Relaxed structures: CoPt3Al4

Hydrostatic pressure was applied to CoPt3Al4. The atoms and the lattice relaxed at each pressure.

CoPt3Al4 (R3), relaxed in r2SCAN-L (VASP):
{"group": "R3", "cell": {"a": 6.843, "c": 8.32}, "sites": [["Al", "3a", 0, 0, 0.3973], ["Al", "9b", 0.0461, 0.2724, 0.8693], ["Co", "3a", 0, 0, 0.1017], ["Pt", "9b", 0.0989, 0.7007, 0.2977]]}

CoPt3Al4 (R3), at 1.5 GPa, relaxed in r2SCAN (our DFT code):
{"group": "R3", "cell": {"a": 6.801, "c": 8.278}, "sites": [["Al", "3a", 0, 0, 0.3979], ["Al", "9b", 0.0455, 0.2724, 0.8688], ["Co", "3a", 0, 0, 0.1028], ["Pt", "9b", 0.0979, 0.6995, 0.2976]]}

CoPt3Al4 (R3), at 1.5 GPa, relaxed in PBEsol (our DFT code):
{"group": "R3", "cell": {"a": 6.792, "c": 8.254}, "sites": [["Al", "3a", 0, 0, 0.3974], ["Al", "9b", 0.0458, 0.2727, 0.8691], ["Co", "3a", 0, 0, 0.1022], ["Pt", "9b", 0.0984, 0.6991, 0.2977]]}

CoPt3Al4 (R3), at 1.5 GPa, relaxed in r2SCAN+rVV10 (our DFT code):
{"group": "R3", "cell": {"a": 6.786, "c": 8.254}, "sites": [["Al", "3a", 0, 0, 0.3977], ["Al", "9b", 0.0454, 0.2724, 0.8689], ["Co", "3a", 0, 0, 0.1027], ["Pt", "9b", 0.0981, 0.6996, 0.2976]]}

CoPt3Al4 (R3), at 1.5 GPa, relaxed in HSE06 (our DFT code):
{"group": "R3", "cell": {"a": 6.787, "c": 8.273}, "sites": [["Al", "3a", 0, 0, 0.3979], ["Al", "9b", 0.0467, 0.2747, 0.8684], ["Co", "3a", 0, 0, 0.1053], ["Pt", "9b", 0.0962, 0.6967, 0.2972]]}

CoPt3Al4 (R3), at 3 GPa, relaxed in r2SCAN (our DFT code):
{"group": "R3", "cell": {"a": 6.785, "c": 8.256}, "sites": [["Al", "3a", 0, 0, 0.3977], ["Al", "9b", 0.0454, 0.2723, 0.8689], ["Co", "3a", 0, 0, 0.1026], ["Pt", "9b", 0.098, 0.6997, 0.2977]]}

CoPt3Al4 (R3), at 3 GPa, relaxed in PBEsol (our DFT code):
{"group": "R3", "cell": {"a": 6.776, "c": 8.232}, "sites": [["Al", "3a", 0, 0, 0.3972], ["Al", "9b", 0.0458, 0.2726, 0.8692], ["Co", "3a", 0, 0, 0.102], ["Pt", "9b", 0.0985, 0.6993, 0.2978]]}

CoPt3Al4 (R3), at 3 GPa, relaxed in r2SCAN+rVV10 (our DFT code):
{"group": "R3", "cell": {"a": 6.771, "c": 8.232}, "sites": [["Al", "3a", 0, 0, 0.3976], ["Al", "9b", 0.0454, 0.2723, 0.869], ["Co", "3a", 0, 0, 0.1025], ["Pt", "9b", 0.0982, 0.6998, 0.2977]]}

CoPt3Al4 (R3), at 3 GPa, relaxed in HSE06 (our DFT code):
{"group": "R3", "cell": {"a": 6.772, "c": 8.25}, "sites": [["Al", "3a", 0, 0, 0.3977], ["Al", "9b", 0.0466, 0.2746, 0.8685], ["Co", "3a", 0, 0, 0.105], ["Pt", "9b", 0.0964, 0.697, 0.2973]]}

CoPt3Al4 (R3), at 4.5 GPa, relaxed in r2SCAN (our DFT code):
{"group": "R3", "cell": {"a": 6.77, "c": 8.234}, "sites": [["Al", "3a", 0, 0, 0.3976], ["Al", "9b", 0.0454, 0.2722, 0.869], ["Co", "3a", 0, 0, 0.1024], ["Pt", "9b", 0.0982, 0.6998, 0.2977]]}

CoPt3Al4 (R3), at 4.5 GPa, relaxed in PBEsol (our DFT code):
{"group": "R3", "cell": {"a": 6.761, "c": 8.21}, "sites": [["Al", "3a", 0, 0, 0.3971], ["Al", "9b", 0.0457, 0.2725, 0.8692], ["Co", "3a", 0, 0, 0.1019], ["Pt", "9b", 0.0987, 0.6994, 0.2978]]}

CoPt3Al4 (R3), at 4.5 GPa, relaxed in r2SCAN+rVV10 (our DFT code):
{"group": "R3", "cell": {"a": 6.756, "c": 8.211}, "sites": [["Al", "3a", 0, 0, 0.3974], ["Al", "9b", 0.0453, 0.2722, 0.8691], ["Co", "3a", 0, 0, 0.1023], ["Pt", "9b", 0.0983, 0.6999, 0.2977]]}

CoPt3Al4 (R3), at 4.5 GPa, relaxed in HSE06 (our DFT code):
{"group": "R3", "cell": {"a": 6.757, "c": 8.227}, "sites": [["Al", "3a", 0, 0, 0.3975], ["Al", "9b", 0.0465, 0.2744, 0.8686], ["Co", "3a", 0, 0, 0.1047], ["Pt", "9b", 0.0966, 0.6972, 0.2973]]}

CoPt3Al4 (R3), at 6 GPa, relaxed in r2SCAN (our DFT code):
{"group": "R3", "cell": {"a": 6.755, "c": 8.213}, "sites": [["Al", "3a", 0, 0, 0.3974], ["Al", "9b", 0.0453, 0.2722, 0.869], ["Co", "3a", 0, 0, 0.1022], ["Pt", "9b", 0.0983, 0.6999, 0.2977]]}

CoPt3Al4 (R3), at 6 GPa, relaxed in PBEsol (our DFT code):
{"group": "R3", "cell": {"a": 6.746, "c": 8.189}, "sites": [["Al", "3a", 0, 0, 0.3969], ["Al", "9b", 0.0456, 0.2724, 0.8693], ["Co", "3a", 0, 0, 0.1017], ["Pt", "9b", 0.0988, 0.6995, 0.2978]]}

CoPt3Al4 (R3), at 6 GPa, relaxed in r2SCAN-L (VASP):
{"group": "R3", "cell": {"a": 6.777, "c": 8.229}, "sites": [["Al", "3a", 0, 0, 0.3967], ["Al", "9b", 0.0457, 0.272, 0.8696], ["Co", "3a", 0, 0, 0.101], ["Pt", "9b", 0.0994, 0.7012, 0.2979]]}

CoPt3Al4 (R3), at 6 GPa, relaxed in r2SCAN+rVV10 (our DFT code):
{"group": "R3", "cell": {"a": 6.742, "c": 8.191}, "sites": [["Al", "3a", 0, 0, 0.3973], ["Al", "9b", 0.0453, 0.2721, 0.8691], ["Co", "3a", 0, 0, 0.1022], ["Pt", "9b", 0.0984, 0.7, 0.2977]]}

CoPt3Al4 (R3), at 6 GPa, relaxed in HSE06 (our DFT code):
{"group": "R3", "cell": {"a": 6.743, "c": 8.206}, "sites": [["Al", "3a", 0, 0, 0.3973], ["Al", "9b", 0.0464, 0.2743, 0.8687], ["Co", "3a", 0, 0, 0.1044], ["Pt", "9b", 0.0967, 0.6974, 0.2974]]}
